Relaxed structures: Hf3N4

In Hf3N4, every Hf atom was replaced by Ti or Sn. Each began in the structure of Hf3N4, and the atoms and the lattice relaxed within its symmetry.

Hf3N4 (R-3m), relaxed in r2SCAN (our DFT code):
{"group": "R-3m", "cell": {"a": 3.395, "c": 25.24}, "sites": [["Hf", "3a", 0, 0, 0], ["Hf", "6c", 0, 0, 0.2219], ["N", "6c", 0, 0, 0.1322], ["N", "6c", 0, 0, 0.3781]]}

Hf3N4 (R-3m), relaxed in LDA (VASP):
{"group": "R-3m", "cell": {"a": 3.358, "c": 24.607}, "sites": [["Hf", "3a", 0, 0, 0], ["Hf", "6c", 0, 0, 0.2224], ["N", "6c", 0, 0, 0.1324], ["N", "6c", 0, 0, 0.3784]]}

Hf3N4 (R-3m), relaxed in WC (SIESTA):
{"group": "R-3m", "cell": {"a": 3.388, "c": 24.987}, "sites": [["Hf", "3a", 0, 0, 0], ["Hf", "6c", 0, 0, 0.2223], ["N", "6c", 0, 0, 0.1323], ["N", "6c", 0, 0, 0.3783]]}

Ti3N4 (R-3m), unstable to distortion according to a learned potential, relaxed in HSE06 (our DFT code):
{"group": "R-3m", "cell": {"a": 3.144, "c": 23.966}, "sites": [["N", "6c", 0, 0, 0.1321], ["N", "6c", 0, 0, 0.3781], ["Ti", "3a", 0, 0, 0], ["Ti", "6c", 0, 0, 0.2227]]}

Sn3N4 (R-3m), unstable to distortion according to a learned potential, relaxed in LDA (VASP):
{"group": "R-3m", "cell": {"a": 3.31, "c": 27.776}, "sites": [["N", "6c", 0, 0, 0.1289], ["N", "6c", 0, 0, 0.3757], ["Sn", "3a", 0, 0, 0], ["Sn", "6c", 0, 0, 0.2279]]}

Sn3N4 (R-3m), unstable to distortion according to a learned potential, relaxed in HSE06 (our DFT code):
{"group": "R-3m", "cell": {"a": 3.287, "c": 29.652}, "sites": [["N", "6c", 0, 0, 0.1223], ["N", "6c", 0, 0, 0.3732], ["Sn", "3a", 0, 0, 0], ["Sn", "6c", 0, 0, 0.2338]]}

Sn3N4 (R-3m), unstable to distortion according to a learned potential, relaxed in WC (SIESTA):
{"group": "R-3m", "cell": {"a": 3.359, "c": 28.491}, "sites": [["N", "6c", 0, 0, 0.1293], ["N", "6c", 0, 0, 0.3759], ["Sn", "3a", 0, 0, 0], ["Sn", "6c", 0, 0, 0.2291]]}

Ti3N4 (R-3m), held on the lattice of Hf3N4, relaxed in r2SCAN (our DFT code):
{"group": "R-3m", "cell": {"a": 3.395, "c": 25.241}, "sites": [["N", "6c", 0, 0, 0.1323], ["N", "6c", 0, 0, 0.3767], ["Ti", "3a", 0, 0, 0], ["Ti", "6c", 0, 0, 0.2181]]}

Ti3N4 (R-3m), held on the lattice of Hf3N4, relaxed in PBEsol (our DFT code):
{"group": "R-3m", "cell": {"a": 3.385, "c": 24.946}, "sites": [["N", "6c", 0, 0, 0.1322], ["N", "6c", 0, 0, 0.3768], ["Ti", "3a", 0, 0, 0], ["Ti", "6c", 0, 0, 0.2184]]}

Ti3N4 (R-3m), held on the lattice of Hf3N4, relaxed in HSE06 (our DFT code):
{"group": "R-3m", "cell": {"a": 3.396, "c": 25.2}, "sites": [["N", "6c", 0, 0, 0.1329], ["N", "6c", 0, 0, 0.3766], ["Ti", "3a", 0, 0, 0], ["Ti", "6c", 0, 0, 0.2174]]}
